Relaxed structures: GaAl2N3

In GaAl2N3, one Ga atom in 4 was replaced by Mg, Si or Pb. All runs used one cell of 24 atoms, in which the atoms and the lattice relaxed.

GaAl2N3 (Cmc21), relaxed in PBEsol (VASP):
{"group": "Cmc2_1", "cell": {"a": 3.135, "b": 16.286, "c": 5.058}, "sites": [["Al", "4a", 0, 0.0547, 0.0007], ["Al", "4a", 0, 0.3906, 0.0003], ["Ga", "4a", 0, 0.2787, 0.4984], ["N", "4a", 0, 0.0555, 0.6226], ["N", "4a", 0, 0.2805, 0.1144], ["N", "4a", 0, 0.392, 0.6235]]}

Mg substituting for Ga in GaAl2N3 (Cmc21), 1 in 4, spin-polarized, relaxed in PBEsol (VASP):
24
Lattice="-3.1331 -0.0017 5.0556 -3.1329 -0.0002 -5.0555 -1.5691 -8.2425 0.0012" pbc="T T T"
N -3.121 -0.893 -4.435
Al -3.137 -6.44 -2.525
Ga -4.686 -3.63 -2.536
Al -3.131 -0.893 -2.525
N -3.135 -4.633 -2.014
N -4.697 -7.337 -1.901
N -4.701 -1.777 -1.91
N -1.564 -1.776 -1.901
Al -4.692 -7.361 0.015
Al -1.58 -7.346 0.011
Ga -6.267 -4.612 -0.011
Mg -3.134 -4.635 0.036
Al -4.71 -1.793 0
Al -1.552 -1.782 0.009
N -6.268 -6.463 0.608
N -4.773 -3.561 0.595
N -1.498 -3.556 0.593
N -3.142 -0.927 0.617
N -3.138 -6.557 0.652
Al -3.136 -6.464 2.524
Ga -4.717 -3.63 2.523
Al -3.135 -0.895 2.529
N -4.708 -7.337 3.149
N -3.134 -4.632 3.083

Si substituting for Ga in GaAl2N3 (Cmc21), 1 in 4, relaxed in PBEsol (VASP):
24
Lattice="-3.1382 -0.009 5.0765 -3.1348 0.008 -5.0744 -1.5695 -8.0893 0.0142" pbc="T T T"
N -3.146 -0.913 -4.461
Al -3.14 -6.335 -2.515
Ga -4.682 -3.586 -2.538
Al -3.141 -0.909 -2.547
N -4.717 -7.196 -1.916
N -4.708 -1.742 -1.903
N -1.561 -1.731 -1.912
N -3.142 -4.59 -1.775
Al -4.714 -7.181 0
Al -1.563 -7.201 0.004
Ga -6.272 -4.497 0.021
Si -3.138 -4.512 -0.008
Al -4.678 -1.77 -0.003
Al -1.591 -1.783 -0.014
N -4.558 -3.609 0.534
N -1.711 -3.617 0.534
N -3.135 -6.206 0.609
N -3.12 -0.869 0.63
N -6.279 -6.349 0.657
Ga -4.734 -3.592 2.533
Al -3.13 -0.887 2.545
Al -3.138 -6.296 2.56
N -3.14 -4.521 3.146
N -4.697 -7.186 3.169

Pb substituting for Ga in GaAl2N3 (Cmc21), 1 in 4, relaxed in PBEsol (VASP):
24
Lattice="-3.1733 -0.02 5.1396 -3.1762 0.0165 -5.1414 -1.5919 -8.3075 0.0289" pbc="T T T"
N -3.147 -0.883 -4.494
Al -3.185 -6.504 -2.606
Ga -4.769 -3.616 -2.584
Al -3.171 -0.887 -2.569
N -3.181 -4.654 -2.235
N -4.738 -7.383 -1.876
N -4.766 -1.756 -1.928
N -1.586 -1.762 -1.914
Al -4.776 -7.473 0.045
Al -1.592 -7.443 0.042
Pb -3.162 -4.708 -0.004
Ga -6.35 -4.622 0.012
Al -4.785 -1.782 -0.007
Al -1.56 -1.746 0.008
N -6.355 -6.531 0.606
N -4.896 -3.531 0.629
N -1.439 -3.5 0.636
N -3.198 -0.962 0.642
N -3.191 -6.825 0.82
Ga -4.761 -3.637 2.558
Al -3.18 -0.904 2.572
Al -3.181 -6.546 2.682
N -3.176 -4.665 3.154
N -4.802 -7.397 3.257
